Relaxed structures: CaPdPtGe2

Films of CaPdPtGe2 with (100) faces were cut to different thicknesses. Each has the bulk's composition, and bare surfaces. The in-plane lattice was held at the bulk's, and all atoms relaxed.

CaPdPtGe2 (I-4m2), relaxed in r2SCAN+SOC:
{"group": "I-4m2", "cell": {"a": 4.312, "c": 10.108}, "sites": [["Ca", "2a", 0, 0, 0], ["Ge", "4e", 0, 0, 0.3751], ["Pd", "2c", 0, 0.5, 0.25], ["Pt", "2d", 0, 0.5, 0.75]]}

The (100) surface of CaPdPtGe2 (I-4m2), 4.3 Å film, relaxed in r2SCAN:
10
Lattice="4.3201 0 0 0 10.0903 0 0 0 15.1454" pbc="T T F"
Ge 2.16 1.159 5.955
Pd 0 2.277 6.316
Ge 2.16 8.68 6.564
Ca 2.16 5.368 6.815
Pt 0 7.742 7.173
Pt 2.16 2.697 7.972
Ca 0 0.323 8.33
Ge 0 3.634 8.582
Pd 2.16 7.322 8.829
Ge 0 6.204 9.19

The (100) surface of CaPdPtGe2 (I-4m2), 4.3 Å film, relaxed in PBEsol:
10
Lattice="4.2907 0 0 0 10.057 0 0 0 15.1454" pbc="T T F"
Ge 2.145 1.183 5.972
Pd 0 2.291 6.372
Ge 2.145 8.652 6.505
Ca 2.145 5.312 6.826
Pt 0 7.705 7.124
Pt 2.145 2.677 8.021
Ca 0 0.284 8.32
Ge 0 3.623 8.64
Pd 2.145 7.32 8.774
Ge 0 6.211 9.173

The (100) surface of CaPdPtGe2 (I-4m2), 4.3 Å film, relaxed in r2SCAN+SOC:
10
Lattice="4.3121 0 0 0 10.1082 0 0 0 15.1454" pbc="T T F"
Ge 2.156 1.161 5.953
Pd 0 2.278 6.31
Ge 2.156 8.692 6.57
Ca 2.156 5.383 6.813
Pt 0 7.756 7.184
Pt 2.156 2.702 7.961
Ca 0 0.329 8.333
Ge 0 3.638 8.575
Pd 2.156 7.332 8.835
Ge 0 6.215 9.193

The (100) surface of CaPdPtGe2 (I-4m2), 6.4 Å film, relaxed in r2SCAN:
15
Lattice="4.3201 0 0 0 10.0903 0 0 0 17.2907" pbc="T T F"
Ge 2.16 8.676 6.242
Ge 2.16 1.27 6.411
Ca 2.16 5.179 6.596
Pd 0 2.35 6.75
Pt 0 7.691 6.669
Pt 2.16 2.536 8.645
Ge 0 3.851 8.645
Ge 0 6.328 8.645
Pd 2.16 7.606 8.645
Ca 0 10.069 8.645
Pd 0 2.35 10.541
Pt 0 7.691 10.622
Ca 2.16 5.179 10.695
Ge 2.16 1.27 10.88
Ge 2.16 8.676 11.048

The (100) surface of CaPdPtGe2 (I-4m2), 6.4 Å film, relaxed in PBEsol:
15
Lattice="4.2907 0 0 0 10.057 0 0 0 17.2907" pbc="T T F"
Ge 2.145 8.669 6.249
Ge 2.145 1.263 6.408
Ca 2.145 5.158 6.624
Pt 0 7.672 6.685
Pd 0 2.336 6.761
Pt 2.145 2.516 8.645
Ge 0 3.834 8.645
Ge 0 6.295 8.645
Pd 2.145 7.589 8.645
Ca 0 10.028 8.645
Pd 0 2.336 10.53
Pt 0 7.672 10.606
Ca 2.145 5.158 10.667
Ge 2.145 1.263 10.883
Ge 2.145 8.669 11.042

The (100) surface of CaPdPtGe2 (I-4m2), 6.4 Å film, relaxed in r2SCAN+SOC:
15
Lattice="4.3121 0 0 0 10.1082 0 0 0 17.2907" pbc="T T F"
Ge 2.156 8.694 6.237
Ge 2.156 1.266 6.418
Ca 2.156 5.195 6.598
Pt 0 7.705 6.677
Pd 0 2.351 6.755
Pt 2.156 2.539 8.645
Ge 0 3.859 8.645
Ge 0 6.335 8.645
Pd 2.156 7.624 8.645
Ca 0 10.084 8.645
Pd 0 2.351 10.536
Pt 0 7.705 10.613
Ca 2.156 5.195 10.693
Ge 2.156 1.266 10.872
Ge 2.156 8.694 11.054

The (100) surface of CaPdPtGe2 (I-4m2), 8.6 Å film, relaxed in r2SCAN:
20
Lattice="4.3201 0 0 0 10.0903 0 0 0 19.4361" pbc="T T F"
Ge 2.16 1.19 6.284
Ge 2.16 8.646 6.294
Pd 0 2.264 6.645
Ca 2.16 5.277 6.704
Pt 0 7.673 6.814
Pt 2.16 2.589 8.452
Ge 0 3.85 8.547
Ca 0 10.076 8.565
Pd 2.16 7.598 8.74
Ge 0 6.333 8.854
Ge 2.16 1.288 10.582
Pd 0 2.553 10.696
Ca 2.16 5.031 10.871
Ge 2.16 8.895 10.889
Pt 0 7.634 10.984
Pt 2.16 2.628 12.622
Ca 0 0.232 12.732
Pd 2.16 7.31 12.791
Ge 0 3.6 13.142
Ge 0 6.235 13.152

The (100) surface of CaPdPtGe2 (I-4m2), 8.6 Å film, relaxed in PBEsol:
20
Lattice="4.2907 0 0 0 10.057 0 0 0 19.4361" pbc="T T F"
Ge 2.145 1.201 6.294
Ge 2.145 8.628 6.304
Pd 0 2.273 6.668
Ca 2.145 5.242 6.723
Pt 0 7.644 6.821
Pt 2.145 2.572 8.473
Ge 0 3.835 8.569
Ca 0 10.041 8.567
Pd 2.145 7.575 8.736
Ge 0 6.303 8.852
Ge 2.145 1.275 10.584
Pd 0 2.547 10.7
Ca 2.145 5.013 10.869
Ge 2.145 8.863 10.867
Pt 0 7.601 10.963
Pt 2.145 2.615 12.615
Ca 0 0.213 12.713
Pd 2.145 7.302 12.768
Ge 0 3.599 13.132
Ge 0 6.229 13.142

The (100) surface of CaPdPtGe2 (I-4m2), 8.6 Å film, relaxed in r2SCAN+SOC:
20
Lattice="4.3121 0 0 0 10.1082 0 0 0 19.4361" pbc="T T F"
Ge 2.156 1.19 6.289
Ge 2.156 8.658 6.299
Pd 0 2.272 6.647
Ca 2.156 5.292 6.7
Pt 0 7.682 6.82
Pt 2.156 2.592 8.453
Ge 0 3.858 8.549
Ca 0 10.094 8.563
Pd 2.156 7.613 8.744
Ge 0 6.343 8.857
Ge 2.156 1.289 10.579
Pd 0 2.559 10.692
Ca 2.156 5.04 10.873
Ge 2.156 8.912 10.887
Pt 0 7.646 10.983
Pt 2.156 2.628 12.616
Ca 0 0.238 12.736
Pd 2.156 7.326 12.789
Ge 0 3.604 13.137
Ge 0 6.244 13.147
